Relaxed structures: PbSnSTe

Biaxial strain was applied to PbSnSTe in the (0001) plane. Positive strain is tensile. The atoms and the rest of the lattice relaxed, so that the only stress is the imposed one.

PbSnSTe (R3m), -0.5% biaxial strain in the (0001) plane, relaxed in PBEsol (VASP):
{"group": "R3m", "cell": {"a": 4.291, "c": 21.149}, "sites": [["Pb", "3a", 0, 0, 0.0088], ["S", "3a", 0, 0, 0.7532], ["Sn", "3a", 0, 0, 0.4909], ["Te", "3a", 0, 0, 0.2471]]}

PbSnSTe (R3m), -1% biaxial strain in the (0001) plane, relaxed in PBEsol (VASP):
{"group": "R3m", "cell": {"a": 4.269, "c": 21.263}, "sites": [["Pb", "3a", 0, 0, 0.0087], ["S", "3a", 0, 0, 0.7533], ["Sn", "3a", 0, 0, 0.4909], ["Te", "3a", 0, 0, 0.2471]]}

PbSnSTe (R3m), -1.5% biaxial strain in the (0001) plane, relaxed in PBEsol (VASP):
{"group": "R3m", "cell": {"a": 4.247, "c": 21.378}, "sites": [["Pb", "3a", 0, 0, 0.9915], ["S", "3a", 0, 0, 0.2466], ["Sn", "3a", 0, 0, 0.509], ["Te", "3a", 0, 0, 0.7529]]}

PbSnSTe (R3m), -1.5% biaxial strain in the (0001) plane, other dimensions held, relaxed in PBEsol (VASP):
{"group": "R3m", "cell": {"a": 4.247, "c": 21.032}, "sites": [["Pb", "3a", 0, 0, 0.9913], ["S", "3a", 0, 0, 0.2466], ["Sn", "3a", 0, 0, 0.5093], ["Te", "3a", 0, 0, 0.7529]]}
